Relaxed structures: Ru2Co3Ni2

Films of Ru2Co3Ni2 with (11-20) faces were cut to different thicknesses. Each has the bulk's composition, and bare surfaces. The in-plane lattice was held at the bulk's, and all atoms relaxed.

The (11-20) surface of Ru2Co3Ni2 (R3m), 3.8 Å film, spin-polarized, relaxed in r2SCAN:
21
Lattice="14.568 0.0157 0 -0.4568 4.4211 0 0 0 15.545" pbc="T T F"
Ni 10.378 0.355 6.636
Co 8.207 1.599 6.645
Ru 14.322 2.22 6.579
Ru 6.031 2.861 6.577
Ni 3.689 4.071 6.628
Co 2.032 0.923 6.663
Co 12.038 3.504 6.66
Ru 6.135 0.648 7.772
Co 12.233 1.333 7.772
Ni 3.96 1.868 7.772
Ni 10.118 2.565 7.772
Co 1.831 3.087 7.772
Co 8.034 3.818 7.772
Ru 14.087 4.431 7.772
Ni 10.378 0.355 8.909
Co 2.032 0.923 8.882
Co 8.207 1.599 8.9
Co 12.038 3.504 8.885
Ni 3.689 4.071 8.917
Ru 14.322 2.22 8.966
Ru 6.031 2.861 8.968

The (11-20) surface of Ru2Co3Ni2 (R3m), 3.8 Å film, spin-polarized, relaxed in PBEsol:
21
Lattice="14.2981 0.0001 0 -0.453 4.3846 0 0 0 15.545" pbc="T T F"
Ni 10.173 0.316 6.641
Co 8.05 1.585 6.646
Ru 14.057 2.195 6.564
Ru 5.873 2.809 6.565
Ni 3.636 4.062 6.623
Co 1.982 0.945 6.65
Co 11.838 3.441 6.653
Ru 14.29 0.008 7.772
Ru 6.093 0.634 7.772
Co 12.055 1.284 7.772
Ni 3.866 1.876 7.772
Ni 9.946 2.512 7.772
Co 1.751 3.096 7.772
Co 7.828 3.728 7.772
Ni 10.173 0.316 8.904
Co 1.982 0.945 8.895
Co 8.05 1.585 8.899
Co 11.838 3.441 8.892
Ni 3.636 4.062 8.922
Ru 14.057 2.195 8.981
Ru 5.873 2.809 8.98

The (11-20) surface of Ru2Co3Ni2 (R3m), 5.1 Å film, spin-polarized, relaxed in r2SCAN:
28
Lattice="14.568 0.0157 0 -0.4568 4.4211 0 0 0 16.8175" pbc="T T F"
Ru 14.331 2.22 6.532
Ru 5.985 2.879 6.523
Ni 10.379 0.309 6.706
Co 2.033 0.952 6.723
Co 8.232 1.554 6.722
Co 12.042 3.494 6.723
Ni 3.676 4.131 6.678
Ru 6.187 0.658 7.702
Co 12.289 1.295 7.719
Ni 3.948 1.929 7.678
Ni 10.137 2.523 7.703
Co 1.79 3.152 7.734
Co 7.995 3.759 7.718
Ru 14.092 4.429 7.727
Ni 10.366 0.312 9.115
Co 2.018 0.941 9.084
Co 8.224 1.549 9.1
Ru 14.321 2.219 9.09
Ru 5.958 2.868 9.116
Co 12.061 3.505 9.099
Ni 3.72 4.139 9.14
Co 12.271 1.284 10.095
Ni 3.905 1.921 10.14
Ni 10.15 2.519 10.112
Co 1.805 3.162 10.094
Co 8.004 3.764 10.096
Ru 6.213 0.668 10.294
Ru 14.102 4.43 10.286

The (11-20) surface of Ru2Co3Ni2 (R3m), 5.1 Å film, spin-polarized, relaxed in PBEsol:
28
Lattice="14.2981 0.0001 0 -0.453 4.3846 0 0 0 16.8175" pbc="T T F"
Ru 14.059 2.203 6.576
Ru 5.884 2.807 6.576
Ni 10.177 0.314 6.708
Co 1.986 0.949 6.694
Co 8.068 1.556 6.695
Co 11.823 3.45 6.695
Ni 3.621 4.065 6.65
Ru 14.282 0.008 7.666
Ru 6.074 0.622 7.667
Co 12.074 1.266 7.745
Ni 3.87 1.881 7.712
Ni 9.949 2.499 7.724
Co 7.827 3.739 7.741
Co 1.745 3.14 7.752
Ni 10.176 0.307 9.093
Co 1.971 0.948 9.065
Co 8.054 1.547 9.077
Co 11.848 3.459 9.072
Ni 3.643 4.074 9.105
Ru 14.056 2.2 9.152
Ru 5.847 2.815 9.15
Co 12.05 1.258 10.122
Ni 9.951 2.506 10.109
Co 1.76 3.141 10.124
Co 7.842 3.749 10.122
Ru 14.286 0.01 10.242
Ru 6.11 0.615 10.242
Ni 3.848 1.873 10.167

The (11-20) surface of Ru2Co3Ni2 (R3m), 6.4 Å film, spin-polarized, relaxed in r2SCAN:
35
Lattice="14.568 0.0157 0 -0.4568 4.4211 0 0 0 18.09" pbc="T T F"
Ru 14.321 2.234 6.518
Ru 5.987 2.843 6.524
Ni 10.373 0.326 6.725
Co 2.047 0.984 6.698
Co 8.246 1.592 6.698
Co 12.029 3.468 6.691
Ni 3.668 4.097 6.675
Ru 14.55 0.024 7.632
Ru 6.189 0.635 7.628
Ni 3.959 1.9 7.739
Co 12.285 1.295 7.767
Ni 10.137 2.537 7.781
Co 1.78 3.151 7.772
Co 8.005 3.778 7.776
Ni 10.378 0.319 9.045
Co 2.019 0.97 9.045
Co 8.182 1.563 9.045
Ru 14.312 2.234 9.045
Ru 5.99 2.829 9.045
Co 12.082 3.495 9.045
Ni 3.706 4.122 9.045
Co 12.285 1.295 10.323
Ni 10.137 2.537 10.309
Co 1.78 3.151 10.318
Co 8.005 3.778 10.314
Ni 3.959 1.9 10.351
Ru 14.55 0.024 10.458
Ru 6.189 0.635 10.462
Ni 10.373 0.326 11.365
Co 2.047 0.984 11.392
Co 8.246 1.592 11.392
Co 12.029 3.468 11.399
Ni 3.668 4.097 11.415
Ru 14.321 2.234 11.572
Ru 5.987 2.843 11.566

The (11-20) surface of Ru2Co3Ni2 (R3m), 6.4 Å film, spin-polarized, relaxed in PBEsol:
35
Lattice="14.2981 0.0001 0 -0.453 4.3846 0 0 0 18.09" pbc="T T F"
Ru 14.056 2.194 6.546
Ru 5.866 2.818 6.548
Ni 10.181 0.314 6.717
Co 1.996 0.959 6.693
Co 8.092 1.578 6.682
Co 11.806 3.43 6.692
Ni 3.604 4.063 6.666
Ru 14.282 0.002 7.637
Ru 6.101 0.632 7.644
Co 12.072 1.272 7.774
Ni 3.876 1.883 7.754
Ni 9.95 2.501 7.786
Co 1.732 3.117 7.779
Co 7.823 3.728 7.763
Ni 10.176 0.308 9.045
Co 1.97 0.956 9.045
Co 8.031 1.557 9.045
Ru 14.054 2.19 9.045
Ru 5.888 2.829 9.045
Co 11.859 3.454 9.045
Ni 3.636 4.073 9.045
Co 12.072 1.272 10.316
Ni 3.876 1.883 10.336
Ni 9.95 2.501 10.304
Co 1.732 3.117 10.311
Co 7.823 3.728 10.327
Ru 6.101 0.632 10.446
Ru 14.282 0.002 10.453
Ni 10.181 0.314 11.373
Co 1.996 0.959 11.397
Co 8.092 1.578 11.408
Co 11.806 3.43 11.398
Ni 3.604 4.063 11.424
Ru 14.056 2.194 11.544
Ru 5.866 2.818 11.542
